Relaxed structures: Rb2PdBr6

Films of Rb2PdBr6 with (110) faces were cut to different thicknesses. Each has the bulk's composition, and bare surfaces. The in-plane lattice was held at the bulk's, and all atoms relaxed.

Rb2PdBr6 (Fm-3m), relaxed in HSE06:
{"group": "Fm-3m", "cell": {"a": 10.624}, "sites": [["Br", "24e", 0, 0, 0.2325], ["Pd", "4a", 0, 0, 0], ["Rb", "8c", 0.25, 0.25, 0.25]]}

Rb2PdBr6 (Fm-3m), relaxed in r2SCAN+D3(BJ)-ATM:
{"group": "Fm-3m", "cell": {"a": 10.371}, "sites": [["Br", "24e", 0, 0, 0.2397], ["Pd", "4a", 0, 0, 0], ["Rb", "8c", 0.25, 0.25, 0.25]]}

The (110) surface of Rb2PdBr6 (Fm-3m), 3.6 Å film, relaxed in HSE06:
9
Lattice="7.5142 0 0 0 10.6267 0 0 0 16.4929" pbc="T T F"
Br 2.02 5.313 6.481
Br 5.495 5.313 6.481
Br 3.757 2.831 8.246
Rb 0 3.157 8.246
Pd 3.757 5.313 8.246
Rb 0 7.47 8.246
Br 3.757 7.795 8.246
Br 2.02 5.313 10.011
Br 5.495 5.313 10.011

The (110) surface of Rb2PdBr6 (Fm-3m), 3.6 Å film, relaxed in PBEsol:
9
Lattice="7.2976 0 0 0 10.3203 0 0 0 16.4929" pbc="T T F"
Br 1.92 5.16 6.48
Br 5.378 5.16 6.48
Br 3.649 2.685 8.246
Rb 0 3.02 8.246
Pd 3.649 5.16 8.246
Rb 0 7.3 8.246
Br 3.649 7.635 8.246
Br 1.92 5.16 10.013
Br 5.378 5.16 10.013

The (110) surface of Rb2PdBr6 (Fm-3m), 3.6 Å film, relaxed in r2SCAN:
9
Lattice="7.4102 0 0 0 10.4795 0 0 0 16.4929" pbc="T T F"
Br 1.958 5.24 6.466
Br 5.452 5.24 6.466
Br 3.705 2.74 8.246
Rb 0 3.063 8.246
Pd 3.705 5.24 8.246
Rb 0 7.416 8.246
Br 3.705 7.739 8.246
Br 1.958 5.24 10.027
Br 5.452 5.24 10.027

The (110) surface of Rb2PdBr6 (Fm-3m), 3.6 Å film, relaxed in r2SCAN+D3(BJ)-ATM:
9
Lattice="7.3335 0 0 0 10.3712 0 0 0 16.4929" pbc="T T F"
Br 1.925 5.186 6.464
Br 5.409 5.186 6.464
Br 3.667 2.686 8.246
Rb 0 2.995 8.246
Pd 3.667 5.186 8.246
Rb 0 7.376 8.246
Br 3.667 7.685 8.246
Br 1.925 5.186 10.029
Br 5.409 5.186 10.029

The (110) surface of Rb2PdBr6 (Fm-3m), 7.3 Å film, relaxed in HSE06:
18
Lattice="7.5142 0 0 0 10.6267 0 0 0 20.1417" pbc="T T F"
Br 2 5.313 6.581
Br 5.514 5.313 6.581
Br 3.757 2.841 8.266
Pd 3.757 5.313 8.301
Br 3.757 7.785 8.266
Rb 0 2.917 8.394
Rb 0 7.71 8.394
Br 1.723 0 10.041
Br 5.791 0 10.041
Br 2.034 5.313 10.101
Br 5.48 5.313 10.101
Rb 3.757 2.396 11.748
Rb 3.757 8.23 11.748
Pd 0 0 11.84
Br 0 2.472 11.875
Br 0 8.155 11.875
Br 1.757 0 13.561
Br 5.757 0 13.561

The (110) surface of Rb2PdBr6 (Fm-3m), 7.3 Å film, relaxed in PBEsol:
18
Lattice="7.2976 0 0 0 10.3203 0 0 0 20.1417" pbc="T T F"
Br 1.891 5.16 6.615
Br 5.406 5.16 6.615
Br 3.649 2.691 8.303
Pd 3.649 5.16 8.333
Br 3.649 7.63 8.303
Rb 0 2.802 8.413
Rb 0 7.519 8.413
Br 1.718 0 10.011
Br 5.579 0 10.011
Br 1.93 5.16 10.131
Br 5.367 5.16 10.131
Rb 3.649 2.359 11.729
Rb 3.649 7.962 11.729
Pd 0 0 11.809
Br 0 2.469 11.838
Br 0 7.851 11.838
Br 1.757 0 13.527
Br 5.54 0 13.527

The (110) surface of Rb2PdBr6 (Fm-3m), 7.3 Å film, relaxed in r2SCAN:
18
Lattice="7.4102 0 0 0 10.4795 0 0 0 20.1417" pbc="T T F"
Br 1.933 5.24 6.564
Br 5.478 5.24 6.564
Br 3.705 2.749 8.267
Pd 3.705 5.24 8.293
Br 3.705 7.73 8.267
Rb 0 2.841 8.392
Rb 0 7.639 8.392
Br 1.735 0 10.034
Br 5.675 0 10.034
Br 1.97 5.24 10.108
Br 5.44 5.24 10.108
Rb 3.705 2.399 11.75
Rb 3.705 8.08 11.75
Pd 0 0 11.849
Br 0 2.491 11.875
Br 0 7.989 11.875
Br 1.773 0 13.578
Br 5.638 0 13.578

The (110) surface of Rb2PdBr6 (Fm-3m), 7.3 Å film, relaxed in r2SCAN+D3(BJ)-ATM:
18
Lattice="7.3335 0 0 0 10.3712 0 0 0 20.1417" pbc="T T F"
Br 1.897 5.186 6.561
Br 5.436 5.186 6.561
Br 3.667 2.697 8.266
Pd 3.667 5.186 8.289
Br 3.667 7.674 8.266
Rb 0 2.785 8.389
Rb 0 7.586 8.389
Br 1.732 0 10.037
Br 5.601 0 10.037
Br 1.935 5.186 10.105
Br 5.399 5.186 10.105
Rb 3.667 2.4 11.753
Rb 3.667 7.971 11.753
Pd 0 0 11.852
Br 0 2.489 11.876
Br 0 7.882 11.876
Br 1.769 0 13.581
Br 5.564 0 13.581

The (110) surface of Rb2PdBr6 (Fm-3m), 10.9 Å film, relaxed in HSE06:
27
Lattice="7.5142 0 0 0 10.6267 0 0 0 23.7905" pbc="T T F"
Br 1.999 5.313 6.464
Br 5.515 5.313 6.464
Br 3.757 2.838 8.189
Pd 3.757 5.313 8.183
Br 3.757 7.788 8.189
Rb 0 2.919 8.318
Rb 0 7.708 8.318
Br 2.019 5.313 9.961
Br 5.496 5.313 9.961
Br 1.733 0 10.131
Br 5.781 0 10.131
Pd 0 0 11.895
Br 0 2.468 11.895
Rb 3.757 2.659 11.895
Rb 3.757 7.967 11.895
Br 0 8.158 11.895
Br 1.733 0 13.66
Br 5.781 0 13.66
Br 2.019 5.313 13.83
Br 5.496 5.313 13.83
Rb 0 2.919 15.473
Rb 0 7.708 15.473
Br 3.757 2.838 15.601
Pd 3.757 5.313 15.608
Br 3.757 7.788 15.601
Br 1.999 5.313 17.326
Br 5.515 5.313 17.326

The (110) surface of Rb2PdBr6 (Fm-3m), 10.9 Å film, relaxed in PBEsol:
27
Lattice="7.2976 0 0 0 10.3203 0 0 0 23.7905" pbc="T T F"
Br 1.888 5.16 6.563
Br 5.409 5.16 6.563
Br 3.649 2.689 8.288
Pd 3.649 5.16 8.277
Br 3.649 7.632 8.288
Rb 0 2.801 8.393
Rb 0 7.519 8.393
Br 1.732 0 10.13
Br 5.565 0 10.13
Br 1.918 5.16 10.057
Br 5.38 5.16 10.057
Pd 0 0 11.895
Br 0 2.468 11.895
Rb 3.649 2.572 11.895
Rb 3.649 7.749 11.895
Br 0 7.852 11.895
Br 1.732 0 13.66
Br 5.565 0 13.66
Br 1.918 5.16 13.734
Br 5.38 5.16 13.734
Rb 0 2.801 15.398
Rb 0 7.519 15.398
Br 3.649 2.689 15.502
Pd 3.649 5.16 15.513
Br 3.649 7.632 15.502
Br 1.888 5.16 17.228
Br 5.409 5.16 17.228

The (110) surface of Rb2PdBr6 (Fm-3m), 10.9 Å film, relaxed in r2SCAN:
27
Lattice="7.4102 0 0 0 10.4795 0 0 0 23.7905" pbc="T T F"
Br 1.931 5.24 6.484
Br 5.479 5.24 6.484
Br 3.705 2.746 8.226
Pd 3.705 5.24 8.212
Br 3.705 7.734 8.226
Rb 0 2.842 8.342
Rb 0 7.637 8.342
Br 1.958 5.24 10.008
Br 5.453 5.24 10.008
Br 1.749 0 10.118
Br 5.661 0 10.118
Pd 0 0 11.895
Br 0 2.488 11.895
Rb 3.705 2.621 11.895
Rb 3.705 7.859 11.895
Br 0 7.992 11.895
Br 1.749 0 13.673
Br 5.661 0 13.673
Br 1.958 5.24 13.782
Br 5.453 5.24 13.782
Rb 0 2.842 15.448
Rb 0 7.637 15.448
Br 3.705 2.746 15.565
Pd 3.705 5.24 15.579
Br 3.705 7.734 15.565
Br 1.931 5.24 17.307
Br 5.479 5.24 17.307

The (110) surface of Rb2PdBr6 (Fm-3m), 10.9 Å film, relaxed in r2SCAN+D3(BJ)-ATM:
27
Lattice="7.3335 0 0 0 10.3712 0 0 0 23.7905" pbc="T T F"
Br 1.896 5.186 6.503
Br 5.437 5.186 6.503
Br 3.667 2.694 8.246
Pd 3.667 5.186 8.231
Br 3.667 7.677 8.246
Rb 0 2.788 8.355
Rb 0 7.583 8.355
Br 1.924 5.186 10.028
Br 5.41 5.186 10.028
Br 1.747 0 10.12
Br 5.587 0 10.12
Pd 0 0 11.895
Br 0 2.484 11.895
Rb 3.667 2.597 11.895
Rb 3.667 7.774 11.895
Br 0 7.887 11.895
Br 1.747 0 13.67
Br 5.587 0 13.67
Br 1.924 5.186 13.763
Br 5.41 5.186 13.763
Rb 0 2.788 15.435
Rb 0 7.583 15.435
Br 3.667 2.694 15.545
Br 3.667 7.677 15.545
Pd 3.667 5.186 15.559
Br 1.896 5.186 17.288
Br 5.437 5.186 17.288

The (110) surface of Rb2PdBr6 (Fm-3m), 14.6 Å film, relaxed in HSE06:
36
Lattice="7.5142 0 0 0 10.6267 0 0 0 27.4394" pbc="T T F"
Br 2.001 5.313 6.435
Br 5.514 5.313 6.435
Br 3.757 2.84 8.156
Pd 3.757 5.313 8.155
Br 3.757 7.787 8.156
Rb 0 2.916 8.272
Rb 0 7.711 8.272
Br 2.019 5.313 9.935
Br 5.495 5.313 9.935
Br 1.733 0 10.022
Br 5.781 0 10.022
Pd 0 0 11.787
Br 0 2.47 11.818
Rb 3.757 2.655 11.831
Rb 3.757 7.972 11.831
Br 0 8.157 11.818
Br 1.748 0 13.533
Br 5.766 0 13.533
Br 2.009 5.313 13.906
Br 5.505 5.313 13.906
Rb 0 2.659 15.609
Br 3.757 2.844 15.621
Br 3.757 7.783 15.621
Rb 0 7.968 15.609
Pd 3.757 5.313 15.652
Br 2.024 5.313 17.417
Br 5.49 5.313 17.417
Br 1.738 0 17.504
Br 5.776 0 17.504
Rb 3.757 2.397 19.167
Rb 3.757 8.229 19.167
Pd 0 0 19.285
Br 0 2.474 19.283
Br 0 8.153 19.283
Br 1.757 0 21.004
Br 5.758 0 21.004

The (110) surface of Rb2PdBr6 (Fm-3m), 14.6 Å film, relaxed in PBEsol:
36
Lattice="7.2976 0 0 0 10.3203 0 0 0 27.4394" pbc="T T F"
Br 1.89 5.16 6.582
Br 5.408 5.16 6.582
Br 3.649 2.689 8.305
Pd 3.649 5.16 8.297
Br 3.649 7.631 8.305
Rb 0 2.797 8.399
Rb 0 7.523 8.399
Br 1.734 0 10.088
Br 5.564 0 10.088
Br 1.917 5.16 10.078
Br 5.381 5.16 10.078
Pd 0 0 11.852
Br 0 2.469 11.882
Rb 3.649 2.574 11.89
Rb 3.649 7.747 11.89
Br 0 7.851 11.882
Br 1.744 0 13.6
Br 5.554 0 13.6
Br 1.905 5.16 13.839
Br 5.393 5.16 13.839
Rb 0 2.586 15.55
Rb 0 7.734 15.55
Br 3.649 2.691 15.557
Pd 3.649 5.16 15.588
Br 3.649 7.629 15.557
Br 1.732 0 17.362
Br 5.566 0 17.362
Br 1.915 5.16 17.351
Br 5.382 5.16 17.351
Rb 3.649 2.363 19.04
Rb 3.649 7.958 19.04
Pd 0 0 19.142
Br 0 2.471 19.134
Br 0 7.85 19.134
Br 1.759 0 20.858
Br 5.539 0 20.858

The (110) surface of Rb2PdBr6 (Fm-3m), 14.6 Å film, relaxed in r2SCAN:
36
Lattice="7.4102 0 0 0 10.4795 0 0 0 27.4394" pbc="T T F"
Br 1.932 5.24 6.474
Br 5.478 5.24 6.474
Br 3.705 2.747 8.213
Pd 3.705 5.24 8.203
Br 3.705 7.732 8.213
Rb 0 2.84 8.321
Rb 0 7.64 8.321
Br 1.957 5.24 10.001
Br 5.453 5.24 10.001
Br 1.749 0 10.05
Br 5.661 0 10.05
Pd 0 0 11.827
Br 0 2.489 11.857
Rb 3.705 2.618 11.859
Rb 3.705 7.861 11.859
Br 0 7.99 11.857
Br 1.76 0 13.588
Br 5.65 0 13.588
Br 1.945 5.24 13.851
Br 5.465 5.24 13.851
Rb 0 2.621 15.58
Br 3.705 2.751 15.582
Pd 3.705 5.24 15.612
Br 3.705 7.729 15.582
Rb 0 7.858 15.58
Br 1.748 0 17.439
Br 5.662 0 17.439
Br 1.956 5.24 17.389
Br 5.454 5.24 17.389
Rb 3.705 2.4 19.118
Rb 3.705 8.08 19.118
Pd 0 0 19.237
Br 0 2.493 19.227
Br 0 7.987 19.227
Br 1.773 0 20.966
Br 5.638 0 20.966

The (110) surface of Rb2PdBr6 (Fm-3m), 14.6 Å film, relaxed in r2SCAN+D3(BJ)-ATM:
36
Lattice="7.3335 0 0 0 10.3712 0 0 0 27.4394" pbc="T T F"
Br 1.898 5.186 6.508
Br 5.436 5.186 6.508
Br 3.667 2.695 8.249
Pd 3.667 5.186 8.237
Br 3.667 7.676 8.249
Rb 0 2.786 8.35
Rb 0 7.585 8.35
Br 1.923 5.186 10.035
Br 5.41 5.186 10.035
Br 1.747 0 10.077
Br 5.587 0 10.077
Pd 0 0 11.852
Br 0 2.485 11.882
Rb 3.667 2.594 11.875
Rb 3.667 7.778 11.875
Br 0 7.886 11.882
Br 1.757 0 13.61
Br 5.577 0 13.61
Br 1.91 5.186 13.829
Br 5.424 5.186 13.829
Rb 0 2.592 15.564
Br 3.667 2.7 15.557
Pd 3.667 5.186 15.588
Br 3.667 7.671 15.557
Rb 0 7.779 15.564
Br 1.744 0 17.404
Br 5.59 0 17.404
Br 1.92 5.186 17.363
Br 5.414 5.186 17.363
Rb 3.667 2.399 19.089
Rb 3.667 7.972 19.089
Pd 0 0 19.202
Br 0 2.49 19.191
Br 0 7.881 19.191
Br 1.769 0 20.932
Br 5.565 0 20.932
